Relaxed structures: Ta3Ir2Co6Al

Hydrostatic pressure was applied to Ta3Ir2Co6Al. The atoms and the lattice relaxed at each pressure.

Ta3Ir2Co6Al (Cm), unstable to distortion according to a learned potential, relaxed in r2SCAN (VASP):
{"group": "Cm", "cell": {"a": 8.157, "b": 4.978, "c": 8.254, "beta": 110.19}, "sites": [["Al", "2a", 0.3828, 0.5, 0.6309], ["Co", "2a", 0.1564, 0, 0.5664], ["Co", "2a", 0.165, 0.5, 0.0565], ["Co", "2a", 0.4263, 0, 0.8023], ["Co", "2a", 0.4435, 0.5, 0.265], ["Co", "4b", 0.1879, 0.2483, 0.8187], ["Ir", "4b", 0.2115, 0.2524, 0.3308], ["Ta", "2a", 0.0096, 0.5, 0.5266], ["Ta", "2a", 0.3777, 0, 0.1191], ["Ta", "2a", 0.4898, 0.5, 0.9839]]}

Ta3Ir2Co6Al (Cm), unstable to distortion according to a learned potential, relaxed in vdW-DF-C09 (SIESTA):
{"group": "Cm", "cell": {"a": 8.17, "b": 4.959, "c": 8.223, "beta": 110.13}, "sites": [["Al", "2a", 0.3811, 0.5, 0.6318], ["Co", "2a", 0.1555, 0, 0.5671], ["Co", "2a", 0.1646, 0.5, 0.0563], ["Co", "2a", 0.428, 0, 0.801], ["Co", "2a", 0.4421, 0.5, 0.2672], ["Co", "4b", 0.1905, 0.2495, 0.8196], ["Ir", "4b", 0.2097, 0.252, 0.3302], ["Ta", "2a", 0.0085, 0.5, 0.5223], ["Ta", "2a", 0.3771, 0, 0.1185], ["Ta", "2a", 0.4926, 0.5, 0.9862]]}

Ta3Ir2Co6Al (Cm), at 3 GPa, relaxed in PBEsol (VASP):
{"group": "Cm", "cell": {"a": 8.118, "b": 4.934, "c": 8.176, "beta": 110.19}, "sites": [["Al", "2a", 0.3823, 0.5, 0.6315], ["Co", "2a", 0.1556, 0, 0.5667], ["Co", "2a", 0.1649, 0.5, 0.0562], ["Co", "2a", 0.4275, 0, 0.8014], ["Co", "2a", 0.4422, 0.5, 0.2672], ["Co", "4b", 0.1895, 0.2491, 0.8191], ["Ir", "4b", 0.2097, 0.2521, 0.3301], ["Ta", "2a", 0.0096, 0.5, 0.5238], ["Ta", "2a", 0.3774, 0, 0.1191], ["Ta", "2a", 0.4921, 0.5, 0.9856]]}

Ta3Ir2Co6Al (Cm), at 3 GPa, relaxed in vdW-DF-C09 (SIESTA):
{"group": "Cm", "cell": {"a": 8.142, "b": 4.942, "c": 8.191, "beta": 110.15}, "sites": [["Al", "2a", 0.381, 0.5, 0.6322], ["Co", "2a", 0.1551, 0, 0.5671], ["Co", "2a", 0.1647, 0.5, 0.0561], ["Co", "2a", 0.4281, 0, 0.8006], ["Co", "2a", 0.4419, 0.5, 0.2674], ["Co", "4b", 0.1906, 0.2497, 0.8196], ["Ir", "4b", 0.2096, 0.252, 0.3303], ["Ta", "2a", 0.0087, 0.5, 0.5223], ["Ta", "2a", 0.377, 0, 0.1183], ["Ta", "2a", 0.4929, 0.5, 0.9862]]}

Ta3Ir2Co6Al (Cm), at 6 GPa, relaxed in PBEsol (VASP):
{"group": "Cm", "cell": {"a": 8.091, "b": 4.917, "c": 8.146, "beta": 110.21}, "sites": [["Al", "2a", 0.3822, 0.5, 0.6318], ["Co", "2a", 0.1551, 0, 0.5667], ["Co", "2a", 0.165, 0.5, 0.056], ["Co", "2a", 0.4275, 0, 0.801], ["Co", "2a", 0.4422, 0.5, 0.2673], ["Co", "4b", 0.1896, 0.2492, 0.8191], ["Ir", "4b", 0.2097, 0.2521, 0.3303], ["Ta", "2a", 0.0098, 0.5, 0.5238], ["Ta", "2a", 0.3774, 0, 0.1189], ["Ta", "2a", 0.4923, 0.5, 0.9856]]}

Ta3Ir2Co6Al (Cm), at 6 GPa, relaxed in vdW-DF-C09 (SIESTA):
{"group": "Cm", "cell": {"a": 8.114, "b": 4.926, "c": 8.162, "beta": 110.16}, "sites": [["Al", "2a", 0.381, 0.5, 0.6326], ["Co", "2a", 0.1547, 0, 0.5671], ["Co", "2a", 0.1649, 0.5, 0.0559], ["Co", "2a", 0.428, 0, 0.8003], ["Co", "2a", 0.4419, 0.5, 0.2676], ["Co", "4b", 0.1906, 0.2497, 0.8195], ["Ir", "4b", 0.2097, 0.252, 0.3304], ["Ta", "2a", 0.009, 0.5, 0.5224], ["Ta", "2a", 0.377, 0, 0.1182], ["Ta", "2a", 0.4931, 0.5, 0.9861]]}

Ta3Ir2Co6Al (Cm), at 12 GPa, relaxed in PBEsol (VASP):
{"group": "Cm", "cell": {"a": 8.04, "b": 4.887, "c": 8.091, "beta": 110.24}, "sites": [["Al", "2a", 0.382, 0.5, 0.6324], ["Co", "2a", 0.1542, 0, 0.5667], ["Co", "2a", 0.1651, 0.5, 0.0558], ["Co", "2a", 0.4274, 0, 0.8003], ["Co", "2a", 0.442, 0.5, 0.2676], ["Co", "4b", 0.1898, 0.2493, 0.819], ["Ir", "4b", 0.2097, 0.252, 0.3306], ["Ta", "2a", 0.0102, 0.5, 0.5239], ["Ta", "2a", 0.3773, 0, 0.1185], ["Ta", "2a", 0.4927, 0.5, 0.9855]]}

Ta3Ir2Co6Al (Cm), at 12 GPa, relaxed in r2SCAN (VASP):
{"group": "Cm", "cell": {"a": 8.051, "b": 4.912, "c": 8.133, "beta": 110.24}, "sites": [["Al", "2a", 0.3823, 0.5, 0.6323], ["Co", "2a", 0.1544, 0, 0.5664], ["Co", "2a", 0.1653, 0.5, 0.0559], ["Co", "2a", 0.4264, 0, 0.8007], ["Co", "2a", 0.4429, 0.5, 0.266], ["Co", "4b", 0.1887, 0.2487, 0.8186], ["Ir", "4b", 0.2112, 0.2523, 0.3313], ["Ta", "2a", 0.0103, 0.5, 0.5265], ["Ta", "2a", 0.3776, 0, 0.1184], ["Ta", "2a", 0.4911, 0.5, 0.9841]]}

Ta3Ir2Co6Al (Cm), at 12 GPa, relaxed in vdW-DF-C09 (SIESTA):
{"group": "Cm", "cell": {"a": 8.063, "b": 4.896, "c": 8.109, "beta": 110.22}, "sites": [["Al", "2a", 0.3811, 0.5, 0.6332], ["Co", "2a", 0.1538, 0, 0.5669], ["Co", "2a", 0.165, 0.5, 0.0558], ["Co", "2a", 0.4277, 0, 0.7996], ["Co", "2a", 0.4418, 0.5, 0.2677], ["Co", "4b", 0.1904, 0.2496, 0.8193], ["Ir", "4b", 0.2099, 0.252, 0.3307], ["Ta", "2a", 0.0096, 0.5, 0.5228], ["Ta", "2a", 0.3771, 0, 0.1181], ["Ta", "2a", 0.4932, 0.5, 0.9858]]}
